Relaxed structures: VSnS2Se2

Sheets with different numbers of (100) layers were taken from layered VSnS2Se2, stacked as in the bulk. Indices refer to the conventional cell of the ordered crystal (C2/m). Each sheet stands free in vacuum, and its atoms and in-plane lattice relaxed.

A sheet of VSnS2Se2 (C2/m), 1 layer, spin-polarized, relaxed in PBE+D3(BJ) (VASP):
6
Lattice="6.4382 0 0 0 3.4144 0 0 0 16.192" pbc="T T F"
Se 5.125 1.707 6.448
S 2.215 0 6.75
Sn 0 0 8.096
V 3.219 1.707 8.096
S 4.223 0 9.442
Se 1.314 1.707 9.744

A sheet of VSnS2Se2 (C2/m), 2 layers, spin-polarized, relaxed in PBE+D3(BJ) (VASP):
12
Lattice="6.4433 0 0 0 3.4306 0 0 0 21.8378" pbc="T T F"
Se 5.078 1.715 6.35
S 2.28 0 6.683
Sn 0.027 0 7.88
V 3.226 1.715 8.133
S 4.272 0 9.372
Se 1.257 1.715 9.607
Se 2.276 0 12.23
S 5.705 1.715 12.466
V 0.307 0 13.705
Sn 3.507 1.715 13.957
S 1.253 1.715 15.155
Se 4.898 0 15.488
